Relaxed structures: Ta2Nb4As3P3

In Ta2Nb4As3P3, every P atom was replaced by N, Sb or Bi. Each began in the structure of Ta2Nb4As3P3, and the atoms and the lattice relaxed within its symmetry.

Ta2Nb4As3P3 (Cm), relaxed in PBEsol (VASP):
{"group": "Cm", "cell": {"a": 11.933, "b": 3.4, "c": 10.058, "beta": 106.32}, "sites": [["As", "2a", 0.3325, 0.5, 0.777], ["As", "2a", 0.3327, 0.5, 0.4445], ["As", "2a", 0.333, 0.5, 0.1114], ["Nb", "2a", 0.0045, 0.5, 0.8354], ["Nb", "2a", 0.0046, 0.5, 0.5013], ["Nb", "2a", 0.2455, 0, 0.5815], ["Nb", "2a", 0.246, 0, 0.2492], ["P", "2a", 0.082, 0, 0.694], ["P", "2a", 0.0821, 0, 0.3604], ["P", "2a", 0.0826, 0, 0.0277], ["Ta", "2a", 0.0051, 0.5, 0.168], ["Ta", "2a", 0.2453, 0, 0.9149]]}

Ta2Nb4As3N3 (Cm), relaxed in PBEsol (VASP):
{"group": "Cm", "cell": {"a": 11.701, "b": 3.215, "c": 9.154, "beta": 105.12}, "sites": [["As", "2a", 0.3353, 0.5, 0.7776], ["As", "2a", 0.3381, 0.5, 0.4467], ["As", "2a", 0.3382, 0.5, 0.1128], ["N", "2a", 0.0822, 0, 0.3575], ["N", "2a", 0.0829, 0, 0.0287], ["N", "2a", 0.083, 0, 0.6964], ["Nb", "2a", 0.0133, 0.5, 0.8382], ["Nb", "2a", 0.0156, 0.5, 0.5056], ["Nb", "2a", 0.2294, 0, 0.5755], ["Nb", "2a", 0.2325, 0, 0.2448], ["Ta", "2a", 0.0173, 0.5, 0.1719], ["Ta", "2a", 0.2279, 0, 0.9095]]}

Ta2Nb4As3Sb3 (Cm), relaxed in PBEsol (VASP):
{"group": "Cm", "cell": {"a": 12.49, "b": 3.53, "c": 10.756, "beta": 106.7}, "sites": [["As", "2a", 0.3311, 0.5, 0.1106], ["As", "2a", 0.3312, 0.5, 0.7768], ["As", "2a", 0.3314, 0.5, 0.444], ["Nb", "2a", 0.2597, 0, 0.5862], ["Nb", "2a", 0.2602, 0, 0.2541], ["Nb", "2a", 0.4906, 0, 0.8309], ["Nb", "2a", 0.4909, 0, 0.4968], ["Sb", "2a", 0.0829, 0, 0.3609], ["Sb", "2a", 0.0829, 0, 0.6945], ["Sb", "2a", 0.0839, 0, 0.0278], ["Ta", "2a", 0.2611, 0, 0.9201], ["Ta", "2a", 0.4899, 0, 0.1625]]}

Ta2Nb4As3Bi3 (Cm), relaxed in PBEsol (VASP):
{"group": "Cm", "cell": {"a": 12.742, "b": 3.584, "c": 10.83, "beta": 106.48}, "sites": [["As", "2a", 0.331, 0.5, 0.1107], ["As", "2a", 0.3312, 0.5, 0.7766], ["As", "2a", 0.3318, 0.5, 0.4444], ["Bi", "2a", 0.0835, 0, 0.3607], ["Bi", "2a", 0.0837, 0, 0.6951], ["Bi", "2a", 0.0851, 0, 0.0282], ["Nb", "2a", 0.264, 0, 0.5874], ["Nb", "2a", 0.2652, 0, 0.256], ["Nb", "2a", 0.4848, 0, 0.8293], ["Nb", "2a", 0.4855, 0, 0.4951], ["Ta", "2a", 0.2664, 0, 0.9218], ["Ta", "2a", 0.4836, 0, 0.16]]}
